Relaxed structures: ScAuSi

In ScAuSi, one Au atom in 8 was replaced by Ag or In. All runs used one cell of 24 atoms, in which the atoms and the lattice relaxed.

Ag substituting for Au in ScAuSi (P-6m2), 1 in 8, relaxed in r2SCAN (VASP):
24
Lattice="-4.2295 0 -6.868 4.2295 0 -6.868 4.2295 -7.3254 0" pbc="T T T"
Sc 2.115 -3.67 -10.304
Sc -0.029 -0.009 -10.309
Si 0.005 -4.888 -8.907
Si 4.225 -4.888 -8.907
Si -2.115 -1.213 -8.871
Si 2.115 -1.22 -8.922
Au 6.344 -6.103 -8.366
Au 2.115 -6.101 -8.298
Au 0.002 -2.444 -8.344
Au 4.228 -2.444 -8.344
Sc 2.115 -3.658 -6.872
Sc 6.344 -3.665 -6.868
Sc 0.007 -0.001 -6.879
Ag 2.115 -6.106 -5.368
Au 6.344 -6.106 -5.407
Au 0 -2.441 -5.399
Au 4.229 -2.441 -5.399
Si 2.115 -1.222 -4.862
Si -0.009 -4.878 -4.821
Si 4.238 -4.878 -4.821
Si -2.115 -1.232 -4.812
Sc 2.115 -3.636 -3.435
Sc 0.029 -0.009 -3.441
Sc -0.007 -0.001 -0.011

Ag substituting for Au in ScAuSi (P-6m2), 1 in 8, relaxed in PBEsol (VASP):
24
Lattice="-4.2158 0 -6.731 4.2158 0 -6.731 4.2158 -7.3011 0" pbc="T T T"
Sc 2.108 -3.657 -10.1
Sc -0.023 -0.008 -10.102
Si 0.004 -4.871 -8.7
Si 4.211 -4.871 -8.7
Si -2.108 -1.211 -8.67
Si 2.108 -1.216 -8.713
Au 2.108 -6.081 -8.152
Au 6.324 -6.084 -8.21
Au 0.003 -2.435 -8.188
Au 4.213 -2.435 -8.188
Sc 6.324 -3.652 -6.73
Sc 2.108 -3.648 -6.733
Sc 0.004 0 -6.739
Ag 2.108 -6.085 -5.251
Au 6.324 -6.085 -5.287
Au 0.001 -2.433 -5.278
Au 4.215 -2.433 -5.278
Si -0.006 -4.864 -4.757
Si 4.222 -4.864 -4.757
Si -2.108 -1.224 -4.754
Si 2.108 -1.217 -4.783
Sc 2.108 -3.629 -3.365
Sc 0.023 -0.008 -3.371
Sc -0.004 0 -0.008

In substituting for Au in ScAuSi (P-6m2), 1 in 8, relaxed in r2SCAN (VASP):
24
Lattice="-4.2548 -0.0059 -6.9459 4.2548 -0.0059 -6.9459 4.2548 -7.3544 -0.0064" pbc="T T T"
Sc -0.187 -0.119 -10.433
Sc 2.127 -3.68 -10.303
Si 0.005 -4.934 -9.036
Si 4.25 -4.934 -9.036
Si 2.127 -1.228 -8.906
Si -2.127 -1.218 -8.833
Au 6.382 -6.078 -8.63
Au -0.053 -2.506 -8.459
Au 4.307 -2.506 -8.459
Au 2.127 -6.118 -8.288
Sc 6.382 -3.72 -6.97
Sc 2.127 -3.483 -6.994
Sc 0.2 -0.081 -7.038
Sc 4.054 -0.081 -7.038
In 2.127 -6.137 -5.46
Au 6.382 -6.069 -5.415
Au -0.067 -2.475 -5.429
Au 4.322 -2.475 -5.429
Si 2.127 -1.224 -5.325
Si -0.076 -4.865 -4.771
Si 4.331 -4.865 -4.771
Si -2.127 -1.301 -4.733
Sc 2.127 -3.473 -3.521
Sc 0.187 -0.113 -3.487

In substituting for Au in ScAuSi (P-6m2), 1 in 8, relaxed in PBEsol (VASP):
24
Lattice="-4.2465 -0.0026 -6.7344 4.2465 -0.0026 -6.7344 4.2465 -7.357 -0.0028" pbc="T T T"
Sc -0.119 -0.096 -10.113
Sc 2.123 -3.658 -9.99
Si 0.004 -4.923 -8.721
Si 4.242 -4.923 -8.721
Si -2.123 -1.219 -8.6
Si 2.123 -1.23 -8.519
Au 6.37 -6.087 -8.383
Au -0.052 -2.493 -8.212
Au 4.298 -2.493 -8.212
Au 2.123 -6.128 -8.084
Sc 2.123 -3.548 -6.768
Sc 0.147 -0.049 -6.806
Sc 4.099 -0.049 -6.806
Sc 6.37 -3.719 -6.748
In 2.123 -6.142 -5.255
Au -0.052 -2.463 -5.266
Au 4.298 -2.463 -5.266
Au 6.37 -6.089 -5.247
Si 2.123 -1.224 -5.126
Si -0.085 -4.854 -4.683
Si 4.332 -4.854 -4.683
Si -2.123 -1.313 -4.645
Sc 2.123 -3.523 -3.42
Sc 0.119 -0.093 -3.379
